Relaxed structures: SnHg3Se4

Films of SnHg3Se4 were cut with (010) or (110) faces. Each has the bulk's composition, and bare surfaces. Indices refer to the conventional cell of the ordered crystal (Pmn21). The in-plane lattice was held at the bulk's, and all atoms relaxed.

SnHg3Se4 (Pmn21), relaxed in PBEsol:
{"group": "Pmn2_1", "cell": {"a": 8.684, "b": 7.518, "c": 7.492}, "sites": [["Hg", "2a", 0, 0.8194, 0.0001], ["Hg", "4b", 0.2458, 0.663, 0.5031], ["Se", "2a", 0, 0.1619, 0.0859], ["Se", "2a", 0, 0.8244, 0.6413], ["Se", "4b", 0.2446, 0.6618, 0.1435], ["Sn", "2a", 0, 0.1673, 0.4869]]}

SnHg3Se4 (Pmn21), relaxed in r2SCAN:
{"group": "Pmn2_1", "cell": {"a": 8.672, "b": 7.515, "c": 7.686}, "sites": [["Hg", "2a", 0, 0.8178, 0.999], ["Hg", "4b", 0.2453, 0.6625, 0.502], ["Se", "2a", 0, 0.1619, 0.08], ["Se", "2a", 0, 0.8269, 0.6446], ["Se", "4b", 0.2476, 0.6635, 0.1458], ["Sn", "2a", 0, 0.1657, 0.4883]]}

The (010) surface of SnHg3Se4 (Pmn21), 15.0 Å film, relaxed in HSE06:
32
Lattice="7.6008 0 0 0 8.7317 0 0 0 25.6021" pbc="T T F"
Sn 3.741 0 6.131
Se 1.013 0 6.416
Se 0.935 4.366 6.409
Hg 3.448 4.366 7.109
Se 4.698 2.107 7.673
Se 4.698 6.625 7.673
Hg 0.546 2.174 7.786
Hg 0.546 6.558 7.786
Hg 3.803 2.112 10.167
Hg 3.803 6.62 10.167
Se 1.036 2.123 10.36
Se 1.036 6.608 10.36
Se 4.798 0 11.474
Hg 7.488 0 11.531
Se 4.318 4.366 11.485
Sn 7.411 4.366 11.556
Sn 3.611 0 14.046
Se 0.517 0 14.117
Se 0.998 4.366 14.128
Hg 3.687 4.366 14.071
Se 4.836 2.243 15.242
Se 4.836 6.489 15.242
Hg 0.002 2.254 15.435
Hg 0.002 6.477 15.435
Hg 4.347 2.192 17.816
Hg 4.347 6.54 17.816
Se 0.898 2.259 17.929
Se 0.898 6.473 17.929
Hg 7.248 0 18.493
Se 4.736 0 19.193
Se 4.814 4.366 19.186
Sn 7.542 4.366 19.471

The (010) surface of SnHg3Se4 (Pmn21), 15.0 Å film, relaxed in PBEsol:
32
Lattice="7.4921 0 0 0 8.684 0 0 0 25.6021" pbc="T T F"
Sn 3.747 0 6.262
Se 1.03 0 6.52
Se 0.94 4.342 6.5
Hg 3.399 4.342 7.251
Se 4.781 2.127 7.753
Hg 0.3 2.161 7.821
Hg 0.3 6.523 7.821
Se 4.781 6.557 7.753
Hg 3.735 2.061 10.198
Hg 3.735 6.623 10.198
Se 1.023 2.131 10.361
Se 1.023 6.553 10.361
Se 4.764 0 11.503
Hg 7.463 0 11.544
Se 4.259 4.342 11.472
Sn 7.278 4.342 11.568
Sn 3.532 0 14.034
Se 0.513 0 14.131
Se 1.018 4.342 14.099
Hg 3.717 4.342 14.058
Se 4.769 2.211 15.241
Se 4.769 6.473 15.241
Hg 7.481 2.281 15.404
Hg 7.481 6.403 15.404
Se 1.035 2.215 17.849
Hg 4.046 2.181 17.781
Se 1.035 6.469 17.849
Hg 4.046 6.503 17.781
Hg 7.145 0 18.351
Se 4.686 0 19.102
Se 4.776 4.342 19.082
Sn 0.001 4.342 19.34

The (010) surface of SnHg3Se4 (Pmn21), 15.0 Å film, relaxed in r2SCAN:
32
Lattice="7.6867 0 0 0 8.6701 0 0 0 25.6021" pbc="T T F"
Sn 3.749 0 6.114
Se 0.939 4.335 6.436
Se 1.028 0 6.472
Hg 3.463 4.335 7.127
Se 4.759 2.078 7.647
Se 4.759 6.592 7.647
Hg 0.627 2.17 7.881
Hg 0.627 6.5 7.881
Hg 3.893 2.116 10.136
Hg 3.893 6.554 10.136
Se 1.075 2.127 10.451
Se 1.075 6.543 10.451
Se 4.816 0 11.509
Hg 7.487 0 11.482
Se 4.293 4.335 11.507
Sn 7.439 4.335 11.559
Sn 3.595 0 14.043
Se 0.45 0 14.095
Se 0.973 4.335 14.093
Hg 3.643 4.335 14.12
Se 4.918 2.208 15.152
Se 4.918 6.462 15.152
Hg 0.05 2.219 15.466
Hg 0.05 6.452 15.466
Hg 4.471 2.165 17.721
Hg 4.471 6.505 17.721
Se 0.916 2.257 17.955
Se 0.916 6.413 17.955
Hg 7.306 0 18.475
Se 4.871 4.335 19.13
Se 4.782 0 19.166
Sn 7.592 4.335 19.488

The (110) surface of SnHg3Se4 (Pmn21), 11.4 Å film, relaxed in HSE06:
32
Lattice="11.5567 0 0 0 7.6008 0 0 0 23.4266" pbc="T T F"
Sn 7.605 7.502 6.187
Se 7.399 4.752 6.529
Se 5.156 0.735 6.995
Hg 5.66 3.178 7.722
Se 0.126 4.953 7.807
Se 9.023 1.057 8.229
Hg 9.17 4.654 8.408
Hg 11.363 7.472 8.451
Hg 4.835 6.878 9.129
Se 4.315 4.419 9.631
Se 1.738 1.157 9.657
Hg 1.093 3.69 9.865
Hg 8.153 0.503 10.69
Se 8.409 5.346 10.849
Se 5.564 0.84 11.124
Sn 6.146 3.783 11.597
Sn 0.452 7.583 11.83
Se 1.035 4.64 12.302
Se 9.746 1.546 12.578
Hg 10.002 4.304 12.736
Hg 5.505 7.49 13.562
Se 2.283 0.619 13.795
Se 4.86 4.958 13.77
Hg 1.763 3.077 14.297
Hg 8.985 0.854 15.018
Hg 6.792 3.672 14.976
Se 9.132 4.858 15.198
Se 6.472 1.153 15.619
Hg 0.938 6.979 15.705
Se 1.443 4.535 16.432
Se 10.756 0.951 16.898
Sn 10.55 3.701 17.239

The (110) surface of SnHg3Se4 (Pmn21), 11.4 Å film, relaxed in PBEsol:
32
Lattice="11.4862 0 0 0 7.4921 0 0 0 23.4266" pbc="T T F"
Sn 7.598 7.45 6.374
Se 7.312 4.721 6.604
Se 5.119 0.751 7.083
Se 0.182 4.881 7.826
Hg 5.615 3.178 7.853
Hg 9.206 4.25 8.327
Se 9.022 1.221 8.397
Hg 11.259 7.349 8.52
Hg 4.728 6.809 9.213
Se 1.846 1.105 9.596
Se 4.217 4.355 9.748
Hg 1.205 3.62 9.873
Se 8.332 5.241 10.699
Hg 8.164 0.486 10.846
Se 5.558 0.894 11.157
Sn 6.112 3.738 11.672
Sn 0.446 7.484 11.755
Se 1 4.64 12.269
Hg 9.88 4.232 12.58
Se 9.712 1.495 12.727
Hg 5.352 7.366 13.553
Se 2.34 0.609 13.679
Se 4.712 4.851 13.83
Hg 1.83 3.063 14.214
Hg 6.785 3.603 14.906
Se 9.022 4.967 15.029
Hg 8.838 0.504 15.1
Se 6.376 1.135 15.6
Hg 0.943 6.924 15.574
Se 1.439 4.497 16.343
Se 10.732 0.975 16.823
Sn 10.446 3.704 17.053

The (110) surface of SnHg3Se4 (Pmn21), 11.4 Å film, relaxed in r2SCAN:
32
Lattice="11.4732 0 0 0 7.6867 0 0 0 23.4266" pbc="T T F"
Sn 7.496 7.505 6.19
Se 7.34 4.77 6.629
Se 5.069 0.696 7.036
Hg 5.631 3.12 7.803
Se 0.049 4.98 7.844
Se 8.942 1.065 8.153
Hg 11.271 7.513 8.46
Hg 9.012 4.813 8.615
Hg 4.786 6.878 9.16
Se 1.697 1.187 9.668
Se 4.293 4.427 9.707
Hg 1.032 3.735 9.909
Hg 7.999 0.643 10.592
Se 8.309 5.559 11.02
Se 5.424 0.883 11.103
Sn 6.154 3.835 11.646
Sn 0.396 7.678 11.781
Se 1.127 4.726 12.324
Se 9.715 1.715 12.406
Hg 10.025 4.486 12.835
Hg 5.519 7.579 13.517
Se 2.258 0.584 13.72
Se 4.853 5.03 13.759
Hg 1.764 3.034 14.267
Hg 9.012 0.969 14.811
Hg 6.753 3.67 14.966
Se 9.082 4.909 15.274
Se 6.501 1.137 15.583
Hg 0.919 6.963 15.624
Se 1.481 4.54 16.39
Se 10.684 0.927 16.798
Sn 10.528 3.662 17.236
